NbW2Se6 (Cm)

NbW2Se6 was derived from NbMo2Se6 (Cm; itself made from MoSe2 by substitution) by replacing Mo by W.

How was it computed?
We optimised the atoms and lattice with plane-wave r2SCAN+D3(BJ) in our DFT code, keeping the symmetry. We then ran the hybrid HSE06+D3(BJ) (our DFT code) and the hybrid HSE03 (our DFT code) on the result. For comparison we relaxed it with rVV10 (our DFT code).

Computing times, on virtual CPUs of a shared AMD EPYC server
Method | k-points | One run
r2SCAN+D3(BJ) (our DFT code) | 9×9×9 | 5.2 min on 6 CPUs
r2SCAN+D3(BJ) (VASP) | 9×9×9 | not given
rVV10 (our DFT code) | 9×9×9 | 4.2 min on 2 CPUs
r2SCAN (our DFT code) | 9×9×9 | 2.8 min on 2 CPUs
HSE06+D3(BJ) (our DFT code) | 9×9×9 | 4.1 min on 16 CPUs
HSE03 (our DFT code) | 9×9×9 | 3.7 min on 16 CPUs
One run is the wall time to compute the 9-atom cell from scratch, at fixed geometry with those k-points, plus any analysis of its bands, orbitals and charges, which differs between methods.

HSE06+D3(BJ) tends to make a metal's bands too wide and its moments too large, so a GGA is often nearer to measurement. HSE03 tends to make a metal's bands too wide and its moments too large, so a GGA is often nearer to measurement. HSE03 is the screened hybrid HSE with about the range that was first printed for it, which is shorter than HSE06's. The density of states is a broadened average over interpolated bands, and can be 20% or more from the value at the Fermi level itself. The k-mesh alone can make changes of about 3% in the density of states, so its trend here is hardly resolved.

Where are the atoms?
data_NbW2Se6
_symmetry_space_group_name_H-M 'Cm'
_symmetry_Int_Tables_number 8
_cell_length_a 12.94
_cell_length_b 3.357
_cell_length_c 10.075
_cell_angle_alpha 90
_cell_angle_beta 120.93
_cell_angle_gamma 90
loop_
_atom_site_label
_atom_site_fract_x
_atom_site_fract_y
_atom_site_fract_z
Se1 0.4437 0 0.1436
Se2 0.6716 0 0.087
Se3 0.1083 0 0.4736
Se4 0.3372 0 0.4177
Se5 0.7694 0 0.8014
Se6 0.0028 0 0.7444
Nb1 0.4421 0 0.8853
W1 0.1133 0 0.2265
W2 0.7769 0 0.5543

What does the calculation predict?
Method | Formation energy (eV/atom) | Volume per atom (Å³) | Density of states within 0.4 eV of E_F (states/eV per atom)
r2SCAN+D3(BJ) | −0.734 | 20.86 | 0.36
HSE06+D3(BJ) | n/a | n/a | 0.28
rVV10 | −0.569 | 21.73 | 0.42
HSE03 | n/a | n/a | 0.31

It has no band gap in r2SCAN+D3(BJ), and the states at the Fermi level are mainly W d, Nb d and Se p. It has none in HSE06+D3(BJ) or HSE03 either. The tight-binding model GFN1-xTB disagrees on the volume per atom, giving 18.12 Å³.